Relaxed structures: Cr5NiTe6

In Cr5NiTe6, every Cr atom was replaced by Fe or Pd. Each began in the structure of Cr5NiTe6, and the atoms and the lattice relaxed within its symmetry.

Cr5NiTe6 (P-3m1), spin-polarized, relaxed in LDA (VASP):
{"group": "P-3m1", "cell": {"a": 3.936, "c": 16.922}, "sites": [["Cr", "1a", 0, 0, 0], ["Cr", "2c", 0, 0, 0.1698], ["Cr", "2c", 0, 0, 0.3386], ["Ni", "1b", 0, 0, 0.5], ["Te", "2d", "1/3", "2/3", 0.2537], ["Te", "2d", "1/3", "2/3", 0.579], ["Te", "2d", "1/3", "2/3", 0.9148]]}

Fe5NiTe6 (P-3m1), spin-polarized, relaxed in LDA (VASP) (doubtful):
{"group": "P-3m1", "cell": {"a": 3.816, "c": 15.63}, "sites": [["Fe", "1a", 0, 0, 0], ["Fe", "2c", 0, 0, 0.1666], ["Fe", "2c", 0, 0, 0.3313], ["Ni", "1b", 0, 0, 0.5], ["Te", "2d", "1/3", "2/3", 0.2482], ["Te", "2d", "1/3", "2/3", 0.5882], ["Te", "2d", "1/3", "2/3", 0.9169]]}

Pd5NiTe6 (P-3m1), relaxed in LDA (VASP):
{"group": "P-3m1", "cell": {"a": 4.106, "c": 16.503}, "sites": [["Ni", "1b", 0, 0, 0.5], ["Pd", "1a", 0, 0, 0], ["Pd", "2c", 0, 0, 0.1701], ["Pd", "2c", 0, 0, 0.3402], ["Te", "2d", "1/3", "2/3", 0.2547], ["Te", "2d", "1/3", "2/3", 0.5741], ["Te", "2d", "1/3", "2/3", 0.9153]]}

Pd5NiTe6 (P-3m1), held on the lattice of Cr5NiTe6, relaxed in PBE (GPAW):
{"group": "P-3m1", "cell": {"a": 4.072, "c": 18.369}, "sites": [["Ni", "1b", 0, 0, 0.5], ["Pd", "1a", 0, 0, 0], ["Pd", "2c", 0, 0, 0.1706], ["Pd", "2c", 0, 0, 0.3414], ["Te", "2d", "1/3", "2/3", 0.255], ["Te", "2d", "1/3", "2/3", 0.572], ["Te", "2d", "1/3", "2/3", 0.9149]]}

Pd5NiTe6 (P-3m1), held on the lattice of Cr5NiTe6, relaxed in LDA (VASP):
{"group": "P-3m1", "cell": {"a": 3.936, "c": 16.926}, "sites": [["Ni", "1b", 0, 0, 0.5], ["Pd", "1a", 0, 0, 0], ["Pd", "2c", 0, 0, 0.1705], ["Pd", "2c", 0, 0, 0.341], ["Te", "2d", "1/3", "2/3", 0.2554], ["Te", "2d", "1/3", "2/3", 0.5729], ["Te", "2d", "1/3", "2/3", 0.915]]}
